Zr4TiS5 (C2/m)

Zr4TiS5 was modelled from TiO (C2/m) by replacing 80% of the Ti by Zr in an ordered pattern, then replacing O by S.

VASP relaxed the cell in r2SCAN, with PBE PAW potentials (S, Ti_sv, Zr_sv), a 520 eV cutoff, Gaussian smearing of 0.1 eV. A copy was also relaxed with PBEsol (Quantum ESPRESSO) and the machine-learned potential SevenNet-0.

Computing times, on virtual CPUs of a shared Intel Xeon server
Method | k-points | One run
r2SCAN (VASP) | 7×7×5 | not given
PBEsol (Quantum ESPRESSO) | 7×7×5 | 2.9 min on 8 CPUs
mBEEF (VASP) | 7×7×5 | not given
SevenNet-0 | n/a | under 1 s on 1 CPU
One run is the wall time to compute the 10-atom cell from scratch, at fixed geometry with those k-points, plus any analysis of its bands, orbitals and charges, which differs between methods.

The formation energy's elemental references include the S8 molecule. The density of states is a broadened average over interpolated bands, and can be 20% or more from the value at the Fermi level itself.

The crystal is monoclinic (C2/m). Its primitive cell in JSON:
{"lattice_angstrom": [[5.5961, -2.5659, -0.0332], [5.5961, 2.5659, -0.0332], [-2.1548, 0.0, 6.6884]], "species": ["S", "S", "S", "S", "S", "Ti", "Zr", "Zr", "Zr", "Zr"], "fractional": [[0.5, 0.5, 0.5], [0.1607, 0.1607, 0.3308], [0.8393, 0.8393, 0.6692], [0.1496, 0.1496, 0.8212], [0.8504, 0.8504, 0.1788], [0.0, 0.0, 0.0], [0.3327, 0.3327, 0.678], [0.6673, 0.6673, 0.322], [0.3339, 0.3339, 0.1601], [0.6661, 0.6661, 0.8399]]}

At 0 K, SevenNet-0 finds no imaginary vibration in a supercell of 80 atoms.

Property | Method and value
Formation energy (eV/atom) | r2SCAN gives −1.579, PBEsol gives −1.520, SevenNet-0 gives −1.394
Volume per atom (Å³) | r2SCAN gives 19.17, PBEsol gives 18.50, SevenNet-0 gives 19.17
Bulk modulus (GPa) | SevenNet-0 gives 110
Density of states at E_F (states/eV per atom) | r2SCAN gives 0.54, PBEsol gives 0.62

It has no band gap in r2SCAN, and the states at the Fermi level are mainly Zr d and Ti d.